Relaxed structures: PbCd2I6

In PbCd2I6, every Cd atom was replaced by Mg, Zn or Hg. Each began in the structure of PbCd2I6, and the atoms and the lattice relaxed within its symmetry.

PbHg2I6 (R3m), held on the lattice of PbCd2I6, relaxed in PBE+D3(BJ) (VASP):
{"group": "R3m", "cell": {"a": 4.323, "c": 62.258}, "sites": [["Hg", "3a", 0, 0, 0.0019], ["Hg", "3a", 0, 0, 0.4427], ["I", "3a", 0, 0, 0.1373], ["I", "3a", 0, 0, 0.2545], ["I", "3a", 0, 0, 0.3632], ["I", "3a", 0, 0, 0.6406], ["I", "3a", 0, 0, 0.748], ["I", "3a", 0, 0, 0.8563], ["Pb", "3a", 0, 0, 0.5554]]}
